Relaxed structures from a DFT study of K on In's site in ZnInGaO4 (R3m)

They can include metastable forms and reference structures, such as a clean host or a free molecule. Learned potentials proposed many of the starting structures, and made any amorphous part.

A periodic cell (Ga9In8KO36Zn9, charge -2), relaxed in r2SCAN:
63
Lattice="-4.966 -8.6013 0 4.966 -8.6013 0 -1.6553 -4.7785 8.5883" pbc="T T T"
Zn -1.65 -14.333 0.014
Zn 1.663 -8.596 0.013
Zn -3.312 -5.754 0.019
Zn -1.635 -2.851 0.016
O 1.636 -12.409 0.526
O -1.618 -6.699 0.54
O 1.651 -6.681 0.541
O 0.029 -3.845 0.539
O -0.021 -15.325 0.598
O -1.656 -12.421 0.568
O -3.325 -9.545 0.565
O 0.004 -9.55 0.567
O 3.332 -9.518 0.596
O 1.688 -14.326 2.407
O -3.313 -11.486 2.442
O 3.325 -11.494 2.406
O -1.637 -8.583 2.44
O -1.681 -14.325 2.452
Ga -1.66 -12.424 2.539
Ga 1.662 -12.422 2.516
O 0.003 -11.463 2.519
Ga 0.004 -9.543 2.537
O 1.641 -8.574 2.451
Ga -1.639 -6.686 2.503
Ga 1.65 -6.679 2.51
O 0.005 -5.733 2.481
Ga 0.01 -3.833 2.503
O 0.011 -17.205 2.616
Ga 0.001 -15.274 2.557
Ga -3.29 -9.564 2.552
Ga 3.302 -9.559 2.556
O -3.327 -15.277 4.437
O 0.009 -14.994 4.407
O -4.967 -12.436 4.432
O -3.06 -9.7 4.412
O 3.061 -9.708 4.406
O -1.643 -6.679 4.431
O -1.664 -12.429 4.474
O 1.673 -12.431 4.457
O 0.003 -9.541 4.472
In 0.007 -11.467 5.521
In -0.002 -5.731 5.533
K 0.003 -17.201 5.596
In -1.653 -14.338 5.557
In 1.656 -14.339 5.563
In -3.321 -11.459 5.565
In 3.317 -11.461 5.564
In -1.665 -8.593 5.564
In 1.661 -8.596 5.557
O -3.319 -13.38 6.601
O 0.003 -13.342 6.644
O -1.623 -10.527 6.615
O 1.629 -10.526 6.645
O -0.002 -7.632 6.6
O -1.652 -4.776 6.596
O -1.931 -16.084 6.691
O -4.972 -10.83 6.719
O -3.036 -7.477 6.717
Zn -1.652 -4.777 8.549
Zn -1.675 -16.228 8.571
Zn -3.31 -13.385 8.565
Zn -1.645 -10.515 8.555
Zn 0.008 -7.638 8.564

A periodic cell (Ga9In8KO36Zn9), relaxed in r2SCAN:
63
Lattice="-4.966 -8.6013 0 4.966 -8.6013 0 -1.6553 -4.7785 8.5883" pbc="T T T"
Zn 1.644 -8.605 0.02
Zn -1.596 -2.84 0.002
Zn 0.039 -11.543 0.122
Zn 1.615 -14.266 0.172
O -1.681 -12.447 0.544
O -3.31 -9.552 0.527
O -0.018 -9.628 0.476
O -1.665 -6.633 0.491
O -0.038 -15.318 0.599
O 1.746 -12.35 0.636
O 3.334 -9.518 0.583
O 1.601 -6.688 0.555
O 0.036 -3.858 0.557
O 1.693 -14.328 2.422
O 1.611 -8.585 2.421
O -1.608 -8.545 2.358
Ga -0.004 -15.269 2.537
O -1.702 -14.343 2.471
Ga -1.659 -12.436 2.47
O -3.31 -11.485 2.467
O 0.007 -11.475 2.481
O 3.373 -11.488 2.504
Ga -3.263 -9.553 2.483
Ga -0.011 -9.562 2.511
Ga 3.302 -9.561 2.523
Ga -1.627 -6.66 2.516
Ga 1.651 -6.703 2.52
Ga 0.026 -3.81 2.518
O 0.028 -17.203 2.598
Ga 1.701 -12.409 2.568
O 0.036 -5.708 2.625
O -2.954 -9.697 4.342
O 0.025 -14.923 4.389
O -1.622 -12.418 4.398
O 3.036 -9.687 4.37
O -0.03 -9.555 4.448
O 1.647 -12.445 4.476
O -1.622 -6.66 4.457
O -3.207 -15.347 4.552
O -4.945 -12.302 4.559
K 0.123 -17.151 5.238
In -1.614 -14.245 5.436
In -3.202 -11.464 5.392
In -0.036 -11.486 5.501
In 3.216 -11.421 5.537
In 1.625 -8.704 5.544
In 0.02 -5.713 5.531
In 1.683 -14.321 5.602
In -1.63 -8.567 5.571
O -0.049 -13.398 6.64
O -3.265 -13.34 6.565
O 1.477 -10.611 6.63
O -1.706 -10.53 6.592
O 0.092 -7.625 6.598
O -1.596 -4.69 6.602
O -3.039 -7.487 6.696
O -1.588 -17.259 6.949
O -0.826 -18.569 6.967
Zn -1.65 -10.504 8.533
Zn -3.295 -13.353 8.571
Zn 1.627 -10.543 8.574
Zn -0.004 -7.65 8.564
Zn -1.65 -4.77 8.565

A periodic cell (Ga9In8KO36Zn9, charge -1, atomic moments summing to 0.9 μB), relaxed in r2SCAN:
63
Lattice="-4.966 -8.6013 0 4.966 -8.6013 0 -1.6553 -4.7785 8.5883" pbc="T T T"
Zn -1.654 -14.342 0.014
Zn -0.021 -11.457 -0.001
Zn 1.662 -8.598 0.012
Zn -3.31 -5.761 0.041
Zn -1.629 -2.851 0.043
O 1.632 -12.409 0.515
O -1.62 -6.698 0.534
O 1.645 -6.684 0.542
O 0.028 -3.85 0.533
O -0.019 -15.322 0.592
O -1.657 -12.427 0.56
O -3.322 -9.554 0.561
O 0.005 -9.554 0.559
O 3.325 -9.521 0.595
O 1.687 -14.327 2.397
O -3.313 -11.49 2.44
O 3.322 -11.498 2.393
O -1.638 -8.586 2.434
O -1.68 -14.33 2.451
Ga -1.66 -12.427 2.539
Ga 1.659 -12.423 2.526
O 0.003 -11.467 2.492
Ga -3.296 -9.565 2.547
Ga 0.002 -9.548 2.537
O 1.641 -8.579 2.459
Ga -1.64 -6.69 2.514
Ga 1.648 -6.684 2.517
O 0.002 -5.735 2.48
Ga 0.01 -3.835 2.514
O 0.01 -17.205 2.598
Ga -0.001 -15.281 2.558
Ga 3.304 -9.559 2.559
O -3.322 -15.281 4.446
O 0.013 -15.012 4.414
O -4.971 -12.431 4.439
O -3.084 -9.687 4.415
O 3.08 -9.707 4.415
O -1.651 -6.684 4.439
O -1.661 -12.422 4.47
O 1.67 -12.43 4.457
O -0.005 -9.552 4.469
In -1.65 -14.325 5.545
In 0.007 -11.471 5.534
In 1.652 -8.609 5.54
In -0.003 -5.729 5.538
K -0.004 -17.198 5.629
In 1.656 -14.331 5.567
In -3.317 -11.461 5.556
In 3.31 -11.469 5.569
In -1.666 -8.601 5.558
O -3.317 -13.38 6.604
O -0.001 -13.351 6.644
O -1.63 -10.528 6.614
O 1.632 -10.524 6.644
O -0.001 -7.638 6.598
O -1.65 -4.779 6.602
O -1.943 -16.08 6.709
O -4.968 -10.827 6.739
O -3.037 -7.482 6.74
Zn -3.313 -13.391 8.568
Zn -1.645 -10.519 8.555
Zn 0.009 -7.64 8.56
Zn -1.653 -4.78 8.559

A periodic cell (Ga25In24KO100Zn25, charge -2), relaxed in r2SCAN:
175
Lattice="-8.2766 -4.7785 8.5883 0 9.557 8.5883 -8.2766 4.7785 -8.5883" pbc="T T T"
Zn -8.271 4.782 -8.563
Ga -9.946 3.815 -6.03
Ga -6.599 3.813 -6.026
O -8.272 4.78 -5.991
Ga -8.274 6.713 -6.026
O -10.177 3.679 -4.174
O -6.375 3.682 -4.169
O -8.275 6.973 -4.169
In -13.235 1.916 -3.031
In -9.928 1.907 -3.029
In -6.622 1.906 -3.031
In -3.318 1.916 -3.028
In -11.59 4.784 -3.033
In -4.96 4.783 -3.03
In -9.938 7.649 -3.032
In -6.614 7.648 -3.03
In -8.276 10.506 -3.024
K -8.276 4.778 -2.948
O -11.61 2.854 -1.951
O -4.941 2.854 -1.951
O -8.275 2.517 -1.875
O -10.234 5.91 -1.881
O -6.318 5.91 -1.876
O -8.275 8.63 -1.949
Zn -13.235 0 0.013
Zn -3.314 0.001 0.017
Zn -8.274 2.842 0.002
Zn -14.894 2.873 0.014
Zn -11.578 2.872 -0.001
Zn -4.972 2.872 -0.005
Zn -1.654 2.872 0.014
Zn -9.95 5.746 -0.007
Zn -6.598 5.746 0.001
Zn -8.275 8.593 -0.001
Zn -9.933 11.467 0.023
Zn -6.614 11.468 0.014
O -13.232 1.917 0.541
O -3.317 1.92 0.541
O -8.277 4.779 0.533
O -8.27 10.502 0.539
O -9.947 1.892 0.58
O -6.603 1.894 0.577
O -11.605 4.775 0.578
O -4.942 4.773 0.577
O -9.937 7.664 0.578
O -6.611 7.668 0.581
O -3.339 0.022 2.447
O -9.927 11.432 2.436
Ga -11.582 -0.954 2.532
Ga -8.275 -0.958 2.526
Ga -4.968 -0.953 2.532
O -13.21 0.02 2.455
O -9.921 -0.005 2.517
O -6.629 -0.004 2.514
Ga -13.225 1.921 2.513
Ga -9.93 1.909 2.53
Ga -6.621 1.909 2.528
Ga -3.325 1.922 2.513
O -14.863 2.884 2.456
O -11.569 2.877 2.508
O -8.275 2.871 2.497
O -4.982 2.877 2.511
O -1.685 2.884 2.455
Ga -14.893 4.781 2.532
Ga -11.587 4.781 2.528
Ga -8.274 4.778 2.511
Ga -4.963 4.781 2.528
Ga -1.657 4.781 2.531
O -13.24 5.743 2.514
O -9.925 5.731 2.504
O -6.623 5.731 2.499
O -3.309 5.744 2.514
Ga -13.243 7.646 2.526
Ga -9.933 7.645 2.528
Ga -6.617 7.646 2.53
Ga -3.307 7.646 2.527
O -11.593 8.595 2.513
O -8.275 8.582 2.509
O -4.955 8.596 2.518
Ga -11.586 10.509 2.531
Ga -8.273 10.494 2.513
Ga -4.963 10.509 2.531
O -6.621 11.434 2.454
O -13.218 1.926 4.445
O -3.334 1.926 4.444
O -8.278 10.487 4.443
O -11.558 -0.959 4.479
O -8.275 -0.965 4.481
O -4.993 -0.957 4.478
O -9.92 1.917 4.473
O -6.632 1.915 4.473
O -14.886 4.807 4.48
O -11.579 4.785 4.474
O -8.275 4.777 4.469
O -4.973 4.787 4.473
O -1.665 4.807 4.479
O -9.933 7.636 4.473
O -6.619 7.635 4.473
O -13.25 7.651 4.48
O -3.3 7.65 4.483
O -11.601 10.49 4.477
O -4.949 10.491 4.479
In -9.927 -0.004 5.55
In -11.593 2.863 5.544
In -8.277 2.868 5.548
In -4.957 2.863 5.543
In -13.243 5.743 5.55
In -9.93 5.734 5.544
In -6.622 5.735 5.546
In -11.594 8.599 5.55
In -8.275 8.609 5.543
In -4.959 8.601 5.55
In -8.273 -2.867 5.569
In -6.625 -0.006 5.552
In -3.306 5.742 5.554
In -14.897 8.603 5.569
In -1.653 8.601 5.573
O -9.921 -1.918 6.627
O -6.627 -1.918 6.628
O -11.537 0.962 6.606
O -8.276 0.958 6.609
O -5.015 0.962 6.605
O -9.929 3.826 6.609
O -6.623 3.825 6.608
O -13.212 3.864 6.604
O -3.34 3.863 6.605
O -14.897 6.702 6.627
O -11.584 6.688 6.608
O -8.277 6.686 6.608
O -4.968 6.69 6.608
O -1.652 6.701 6.632
O -9.951 9.511 6.603
O -6.602 9.512 6.604
O -13.25 9.555 6.626
O -3.3 9.554 6.628
Zn -11.59 0.957 8.565
Zn -8.275 0.961 8.578
Zn -4.96 0.957 8.563
Zn -13.243 3.818 8.561
Zn -9.933 3.822 8.576
Zn -6.62 3.822 8.575
Zn -3.309 3.818 8.564
Zn -11.582 6.688 8.577
Zn -8.276 6.691 8.575
Zn -4.969 6.688 8.575
Zn -9.928 9.56 8.56
Zn -6.624 9.559 8.564
O -9.927 0.019 9.142
O -6.622 0.02 9.142
O -11.583 2.87 9.143
O -8.276 2.874 9.146
O -4.97 2.869 9.143
O -13.223 5.726 9.142
O -9.925 5.731 9.147
O -6.626 5.732 9.146
O -3.33 5.726 9.14
O -11.571 8.59 9.141
O -8.277 8.597 9.143
O -4.98 8.588 9.141
O -8.274 -2.87 9.17
O -14.899 8.606 9.169
O -1.645 8.611 9.169
O -8.274 0.959 11.096
Ga -8.275 2.866 11.12
O -9.928 3.824 11.098
O -6.622 3.824 11.098
Ga -9.931 5.734 11.121
Ga -6.619 5.735 11.119
O -11.582 6.688 11.098
O -8.275 6.687 11.099
O -4.967 6.688 11.101
O -8.276 2.872 13.074
O -9.927 5.732 13.076
O -6.624 5.732 13.072
O -8.274 4.78 15.221

A periodic cell (Ga9In8KO36Zn9, charge -2), relaxed in HSE06:
63
Lattice="-4.966 -8.6013 0 4.966 -8.6013 0 -1.6553 -4.7785 8.5883" pbc="T T T"
Zn -1.655 -14.334 0.009
Zn 1.658 -8.596 0.008
Zn -3.314 -5.758 0.014
Zn -1.632 -2.847 0.013
O 1.64 -12.411 0.524
O -1.622 -6.698 0.544
O 1.651 -6.684 0.545
O 0.027 -3.842 0.544
O -0.022 -15.32 0.602
O -1.656 -12.423 0.572
O 0.002 -9.551 0.572
O -3.322 -9.547 0.571
O 3.328 -9.518 0.602
O 1.69 -14.325 2.418
O 3.323 -11.496 2.419
O -1.684 -14.325 2.458
Ga -1.661 -12.424 2.541
Ga 1.663 -12.424 2.52
O -3.313 -11.487 2.453
O 0.005 -11.467 2.518
Ga 0.002 -9.545 2.54
O -1.637 -8.583 2.452
O 1.637 -8.575 2.457
Ga -1.637 -6.686 2.505
Ga 1.647 -6.68 2.51
O 0.005 -5.732 2.478
Ga 0.01 -3.833 2.505
O 0.012 -17.205 2.625
Ga 0 -15.274 2.557
Ga -3.29 -9.565 2.557
Ga 3.3 -9.558 2.557
O -3.328 -15.277 4.435
O 0.009 -15.001 4.405
O -4.966 -12.438 4.431
O -3.063 -9.695 4.415
O 3.067 -9.703 4.405
O -1.639 -6.677 4.43
O -1.659 -12.426 4.476
O 1.669 -12.428 4.463
O 0.003 -9.546 4.476
In 0.007 -11.467 5.528
In 0.001 -5.73 5.531
K 0.004 -17.2 5.603
In -1.655 -14.335 5.551
In 1.659 -14.337 5.557
In -3.319 -11.462 5.561
In 3.318 -11.463 5.557
In -1.661 -8.59 5.561
In 1.659 -8.595 5.551
O -3.317 -13.379 6.59
O 0.003 -13.348 6.633
O -1.626 -10.524 6.613
O 1.634 -10.523 6.633
O 0.001 -7.632 6.59
O -1.651 -4.776 6.589
O -1.928 -16.085 6.679
O -4.972 -10.829 6.707
O -3.035 -7.475 6.707
Zn -1.676 -16.23 8.566
Zn -3.309 -13.383 8.562
Zn -1.646 -10.514 8.558
Zn 0.007 -7.639 8.562
Zn -1.652 -4.776 8.551

A periodic cell (Ga9In8KO36Zn9, charge -1, net moment 1 μB), relaxed in HSE06:
63
Lattice="-4.966 -8.6013 0 4.966 -8.6013 0 -1.6553 -4.7785 8.5883" pbc="T T T"
Zn 1.658 -8.589 0.003
Zn -1.618 -2.832 0.013
Zn 1.649 -14.352 0.166
O 1.644 -12.407 0.493
O -1.628 -6.691 0.546
O 1.646 -6.678 0.539
O 0.031 -3.833 0.545
O -0.015 -15.323 0.594
O -1.667 -12.433 0.553
O -3.312 -9.552 0.56
O -0.001 -9.526 0.569
O 3.321 -9.518 0.597
O 1.678 -14.325 2.423
O 3.309 -11.496 2.442
O -1.669 -14.339 2.452
Ga -1.646 -12.437 2.5
Ga 1.648 -12.418 2.499
O -3.301 -11.489 2.49
O 0.007 -11.457 2.469
Ga -3.29 -9.561 2.545
Ga 0.002 -9.535 2.534
O -1.641 -8.575 2.47
O 1.643 -8.571 2.479
Ga -1.632 -6.681 2.52
Ga 1.649 -6.675 2.506
O 0.004 -5.719 2.485
Ga 0.011 -3.824 2.491
O 0.013 -17.214 2.59
Ga -0.007 -15.295 2.577
Ga 3.302 -9.551 2.553
O -3.328 -15.254 4.435
O 0.011 -15.078 4.435
O -1.602 -12.455 4.441
O 1.617 -12.455 4.438
O -4.971 -12.393 4.442
O -3.106 -9.666 4.426
O 3.113 -9.681 4.423
O -1.64 -6.653 4.438
O 0.004 -9.558 4.473
In -3.234 -11.492 5.415
In 3.236 -11.497 5.435
In -1.647 -14.349 5.547
In -1.654 -8.58 5.546
In 1.655 -8.583 5.537
In 0.002 -5.722 5.53
In 1.652 -14.348 5.562
In 0.007 -11.461 5.55
K 0.004 -17.221 5.724
O -3.337 -13.309 6.571
O 0.001 -13.349 6.626
O -1.652 -10.529 6.592
O 1.659 -10.529 6.612
O 0.001 -7.625 6.575
O -1.632 -4.717 6.579
O -1.952 -16.07 6.691
O -3.01 -7.466 6.712
O -4.966 -10.852 6.773
Zn -1.648 -10.508 8.549
Zn 0.007 -7.639 8.54
Zn -1.695 -16.208 8.58
Zn -3.306 -13.378 8.555
Zn 1.657 -10.524 8.585
Zn -1.656 -4.786 8.558

A periodic cell (Ga9In8KO36Zn9), relaxed in HSE06:
63
Lattice="-4.966 -8.6013 0 4.966 -8.6013 0 -1.6553 -4.7785 8.5883" pbc="T T T"
Zn 1.638 -8.605 0.008
Zn 0.042 -11.545 0.132
Zn 1.61 -14.267 0.18
O -0.018 -9.624 0.481
O -3.311 -9.545 0.536
O 1.608 -6.689 0.546
O -1.665 -6.639 0.493
O 0.038 -3.854 0.549
O -0.041 -15.314 0.617
O -1.68 -12.441 0.553
O 1.747 -12.356 0.646
O 3.322 -9.525 0.589
O 1.7 -14.332 2.434
O 1.607 -8.575 2.433
O -1.609 -8.543 2.376
Ga -0.006 -15.274 2.541
O -1.704 -14.335 2.489
Ga -1.655 -12.43 2.46
O -3.308 -11.484 2.48
O 0.013 -11.468 2.481
O 3.38 -11.495 2.512
Ga -0.011 -9.553 2.512
Ga 3.296 -9.564 2.522
Ga -3.269 -9.546 2.488
Ga -1.618 -6.66 2.514
Ga 1.655 -6.697 2.505
Ga 0.031 -3.81 2.504
O 0.021 -17.206 2.612
Ga 1.706 -12.411 2.572
O 0.043 -5.704 2.615
O -2.973 -9.685 4.345
O 0.028 -14.948 4.388
O -1.607 -12.407 4.388
O 3.028 -9.698 4.363
O 1.647 -12.447 4.478
O -0.03 -9.559 4.45
O -1.605 -6.652 4.455
O -3.202 -15.348 4.556
O -4.946 -12.298 4.565
K 0.111 -17.157 5.264
In -1.617 -14.237 5.413
In -3.197 -11.468 5.375
In -0.03 -11.484 5.512
In 3.216 -11.426 5.537
In 1.622 -8.704 5.537
In 0.025 -5.711 5.547
In 1.686 -14.325 5.59
In -1.628 -8.566 5.56
O -3.261 -13.341 6.549
O -0.05 -13.408 6.62
O 1.481 -10.61 6.621
O -1.71 -10.53 6.579
O 0.092 -7.626 6.591
O -1.6 -4.692 6.603
O -3.027 -7.483 6.684
O -0.853 -18.568 6.972
O -1.598 -17.281 6.956
Zn -1.652 -10.505 8.526
Zn -3.295 -13.354 8.565
Zn 3.306 -13.369 8.576
Zn 1.63 -10.534 8.569
Zn -3.253 -7.622 8.581
Zn -0.002 -7.643 8.564

A periodic cell (Ga9In8KO36Zn9, charge -1, net moment 1 μB), relaxed in HSE06:
63
Lattice="-4.966 -8.6013 0 4.966 -8.6013 0 -1.6553 -4.7785 8.5883" pbc="T T T"
Zn -3.308 -5.782 0.021
Zn -1.612 -2.845 0.021
Zn 0.009 -11.473 0.14
O 1.663 -12.428 0.51
O 1.664 -6.694 0.539
O -0.031 -15.309 0.605
O -1.662 -12.42 0.554
O -0.006 -9.552 0.554
O -3.331 -9.544 0.563
O 3.312 -9.521 0.605
O -1.617 -6.704 0.555
O 0.032 -3.848 0.554
O 1.691 -14.331 2.441
O 3.325 -11.499 2.44
O -1.687 -14.311 2.49
Ga -1.671 -12.411 2.52
Ga 1.68 -12.437 2.539
O -3.315 -11.475 2.454
O 0.018 -11.477 2.467
Ga -0.018 -9.548 2.52
O -1.65 -8.592 2.455
O 1.62 -8.584 2.489
Ga -1.632 -6.694 2.511
Ga 1.654 -6.688 2.498
O 0.02 -5.744 2.495
Ga 0.017 -3.839 2.511
O -0.001 -17.2 2.609
Ga -0.003 -15.278 2.553
Ga -3.308 -9.557 2.563
Ga 3.299 -9.559 2.552
O 0.003 -15.042 4.421
O -4.954 -12.45 4.44
O -3.128 -9.662 4.438
O 3.097 -9.683 4.421
O -1.625 -6.686 4.441
O -3.283 -15.306 4.456
O -1.656 -12.362 4.452
O 1.659 -12.425 4.476
O -0.053 -9.585 4.453
In -1.646 -14.249 5.426
In 1.587 -8.65 5.426
In 0.004 -5.735 5.535
In 1.666 -14.34 5.556
In 0.006 -11.471 5.562
In 3.321 -11.473 5.556
In -3.328 -11.449 5.563
In -1.68 -8.594 5.563
K -0.017 -17.191 5.692
O -3.275 -13.428 6.576
O -0.02 -13.369 6.614
O -1.633 -10.523 6.616
O 1.638 -10.498 6.614
O 0.062 -7.648 6.576
O -1.647 -4.781 6.589
O -4.974 -10.846 6.712
O -3.024 -7.469 6.712
O -1.94 -16.082 6.756
Zn -3.326 -13.376 8.559
Zn -0.001 -13.379 8.579
Zn 3.302 -13.374 8.556
Zn -1.644 -10.519 8.564
Zn 1.654 -10.511 8.579
Zn -0.01 -7.633 8.56

A periodic cell (Ga9In8KO36Zn9), relaxed in DD-RSH-CAM:
63
Lattice="-4.966 -8.6013 0 4.966 -8.6013 0 -1.6553 -4.7785 8.5883" pbc="T T T"
Zn 1.637 -8.604 0
Zn 1.599 -14.267 0.203
Zn 0.044 -11.553 0.154
O -0.015 -9.616 0.494
O 1.62 -6.686 0.548
O -1.661 -6.639 0.511
O -0.044 -15.317 0.64
O -1.683 -12.44 0.57
O -3.307 -9.543 0.551
O 3.319 -9.525 0.602
O 0.042 -3.848 0.556
O 1.754 -12.36 0.65
O 1.702 -14.332 2.433
O 1.608 -8.569 2.436
O -1.606 -8.543 2.388
O -1.706 -14.333 2.502
Ga -1.655 -12.428 2.461
O -3.309 -11.484 2.49
O 0.017 -11.467 2.457
O 3.384 -11.497 2.507
Ga -0.006 -9.55 2.512
Ga 3.296 -9.565 2.528
Ga -3.267 -9.544 2.498
Ga -1.615 -6.66 2.519
Ga 1.655 -6.695 2.5
Ga 0.031 -3.812 2.502
O 0.019 -17.211 2.605
Ga -0.006 -15.28 2.551
Ga 1.713 -12.41 2.571
O 0.047 -5.703 2.592
O 0.032 -14.965 4.391
O -1.595 -12.398 4.38
O -2.987 -9.673 4.352
O 3.02 -9.705 4.363
O -0.033 -9.562 4.447
O 1.644 -12.447 4.471
O -1.595 -6.646 4.456
O -3.202 -15.352 4.56
O -4.947 -12.296 4.573
K 0.096 -17.167 5.295
In -3.187 -11.471 5.345
In -1.617 -14.226 5.378
In -0.031 -11.483 5.51
In 3.207 -11.428 5.53
In 1.617 -8.71 5.525
In -1.622 -8.566 5.547
In 1.689 -14.319 5.574
In 0.029 -5.708 5.55
O -3.255 -13.339 6.529
O -0.052 -13.407 6.598
O 1.474 -10.613 6.604
O -1.712 -10.533 6.563
O 0.095 -7.627 6.58
O -1.6 -4.689 6.593
O -3.013 -7.472 6.67
O -0.9 -18.573 6.99
O -1.624 -17.315 6.974
Zn -1.653 -10.504 8.523
Zn -3.289 -13.351 8.567
Zn 3.305 -13.37 8.581
Zn 1.639 -10.527 8.559
Zn -3.243 -7.617 8.578
Zn 0.001 -7.64 8.563

A periodic cell (Ga9In8KO36Zn9, charge -1, net moment 1 μB), relaxed in DD-RSH-CAM:
63
Lattice="-4.966 -8.6013 0 4.966 -8.6013 0 -1.6553 -4.7785 8.5883" pbc="T T T"
Zn -3.305 -5.784 0.027
Zn 3.307 -5.734 0
Zn -1.609 -2.846 0.028
Zn 0.008 -11.472 0.177
O 1.667 -12.431 0.531
O -0.029 -15.309 0.613
O -1.664 -12.422 0.567
O -3.33 -9.546 0.57
O -0.005 -9.549 0.567
O 3.312 -9.521 0.613
O -1.616 -6.704 0.562
O 1.66 -6.693 0.553
O 0.033 -3.849 0.562
O 1.692 -14.334 2.439
O 3.329 -11.498 2.438
O -1.689 -14.314 2.487
Ga -1.674 -12.414 2.524
Ga 1.684 -12.439 2.54
O -3.316 -11.478 2.453
O 0.016 -11.476 2.46
Ga -0.017 -9.544 2.524
O -1.649 -8.59 2.45
O 1.621 -8.581 2.489
Ga -1.632 -6.695 2.514
Ga 1.653 -6.687 2.506
O 0.019 -5.744 2.495
Ga 0.017 -3.839 2.514
O -0.001 -17.201 2.607
Ga -0.002 -15.276 2.554
Ga -3.304 -9.559 2.562
Ga 3.297 -9.561 2.554
O 0.002 -15.025 4.416
O -4.953 -12.45 4.438
O -1.656 -12.365 4.448
O -3.109 -9.672 4.428
O 3.083 -9.69 4.416
O -0.051 -9.584 4.448
O -1.626 -6.687 4.438
O -3.283 -15.306 4.459
O 1.661 -12.426 4.472
In -1.645 -14.241 5.427
In 1.581 -8.655 5.426
In -0.001 -5.732 5.528
K -0.013 -17.193 5.647
In 1.668 -14.339 5.553
In 0.004 -11.469 5.553
In 3.321 -11.475 5.554
In -3.328 -11.449 5.559
In -1.68 -8.594 5.559
O -3.28 -13.424 6.563
O -0.016 -13.362 6.607
O -1.633 -10.523 6.607
O 1.634 -10.504 6.607
O 0.056 -7.647 6.562
O -1.651 -4.779 6.581
O -4.976 -10.839 6.704
O -3.031 -7.471 6.705
O -1.936 -16.083 6.753
Zn -3.322 -13.377 8.565
Zn -0.001 -13.376 8.587
Zn 3.303 -13.374 8.561
Zn -1.644 -10.519 8.567
Zn -0.008 -7.636 8.563

A periodic cell (Ga9In8KO36Zn9, charge -2), relaxed in DD-RSH-CAM:
63
Lattice="-4.966 -8.6013 0 4.966 -8.6013 0 -1.6553 -4.7785 8.5883" pbc="T T T"
Zn -1.657 -14.335 0.015
Zn 1.657 -8.594 0.015
Zn -3.312 -5.763 0.018
Zn -1.627 -2.845 0.018
O 1.641 -12.411 0.531
O -0.022 -15.319 0.611
O -1.656 -12.423 0.582
O 0.002 -9.551 0.582
O -3.321 -9.547 0.579
O 3.328 -9.518 0.61
O -1.621 -6.699 0.554
O 1.651 -6.684 0.556
O 0.028 -3.842 0.555
O 1.691 -14.325 2.42
O 3.323 -11.497 2.421
O -1.685 -14.325 2.459
Ga -1.661 -12.425 2.543
Ga 1.663 -12.424 2.521
O -3.313 -11.488 2.454
O 0.005 -11.467 2.515
Ga 0.001 -9.545 2.543
O -1.636 -8.582 2.453
O 1.635 -8.574 2.458
Ga -1.637 -6.686 2.507
Ga 1.646 -6.68 2.513
O 0.005 -5.732 2.476
Ga 0.01 -3.834 2.507
O 0.012 -17.205 2.618
Ga 0 -15.271 2.558
Ga -3.288 -9.566 2.559
Ga 3.297 -9.56 2.558
O -3.33 -15.276 4.432
O 0.008 -14.994 4.401
O -4.966 -12.44 4.428
O -3.058 -9.698 4.412
O 3.061 -9.706 4.402
O -1.638 -6.676 4.428
O -1.657 -12.425 4.475
O 1.667 -12.427 4.462
O 0.003 -9.548 4.475
In -1.656 -14.334 5.546
In 0.007 -11.467 5.527
In 1.657 -8.595 5.546
In 0.001 -5.73 5.526
K 0.003 -17.2 5.592
In 1.66 -14.335 5.551
In -3.318 -11.463 5.556
In 3.317 -11.465 5.552
In -1.659 -8.59 5.556
O -3.317 -13.379 6.58
O 0.003 -13.347 6.627
O -1.625 -10.524 6.608
O 1.633 -10.524 6.627
O 0.001 -7.632 6.58
O -1.651 -4.775 6.578
O -1.934 -16.081 6.673
O -4.972 -10.836 6.7
O -3.029 -7.471 6.7
Zn -1.68 -16.229 8.57
Zn -3.309 -13.382 8.566
Zn -1.645 -10.515 8.564
Zn 0.007 -7.641 8.566
Zn -1.652 -4.776 8.553

A periodic cell (Ga9In8KO36Zn9, charge -1, net moment 1 μB), relaxed in DD-RSH-CAM:
63
Lattice="-4.966 -8.6013 0 4.966 -8.6013 0 -1.6553 -4.7785 8.5883" pbc="T T T"
Zn 1.656 -8.588 0.007
Zn 3.311 -5.746 0.002
Zn -1.613 -2.83 0.017
Zn 1.652 -14.35 0.206
O 1.645 -12.402 0.506
O -0.015 -15.321 0.607
O -1.667 -12.433 0.562
O -3.312 -9.551 0.567
O -0.003 -9.525 0.577
O 3.322 -9.517 0.604
O -1.626 -6.691 0.562
O 1.645 -6.679 0.55
O 0.031 -3.833 0.554
O 1.681 -14.322 2.43
O 3.31 -11.497 2.444
O -1.672 -14.337 2.452
Ga -1.646 -12.438 2.5
Ga 1.647 -12.415 2.501
O -3.3 -11.491 2.489
O 0.005 -11.456 2.468
Ga -3.289 -9.561 2.545
Ga 0.002 -9.535 2.535
O -1.641 -8.575 2.472
O 1.641 -8.571 2.478
Ga -1.629 -6.682 2.526
Ga 1.648 -6.675 2.509
O 0.005 -5.717 2.487
Ga 0.012 -3.823 2.493
O 0.013 -17.214 2.586
Ga -0.009 -15.292 2.58
Ga 3.299 -9.551 2.552
O -3.331 -15.255 4.434
O 0.011 -15.061 4.428
O -1.6 -12.456 4.438
O 1.614 -12.455 4.435
O -4.97 -12.389 4.441
O -3.093 -9.676 4.421
O 3.1 -9.688 4.415
O -1.637 -6.655 4.438
O 0.003 -9.559 4.471
In -3.227 -11.497 5.404
In 3.227 -11.501 5.421
In -1.647 -14.353 5.544
In 0.007 -11.461 5.548
In -1.653 -8.582 5.545
In 1.653 -8.585 5.535
In 0.002 -5.719 5.526
In 1.652 -14.352 5.558
K 0.004 -17.22 5.694
O -3.331 -13.31 6.554
O 0.002 -13.348 6.617
O -1.65 -10.534 6.584
O 1.657 -10.535 6.603
O 0.001 -7.624 6.564
O -1.635 -4.714 6.563
O -1.951 -16.075 6.682
O -3.011 -7.469 6.703
O -4.969 -10.852 6.776
Zn 0.007 -7.639 8.543
Zn -1.698 -16.205 8.583
Zn -3.305 -13.374 8.556
Zn -1.648 -10.51 8.554
Zn -1.656 -4.782 8.559
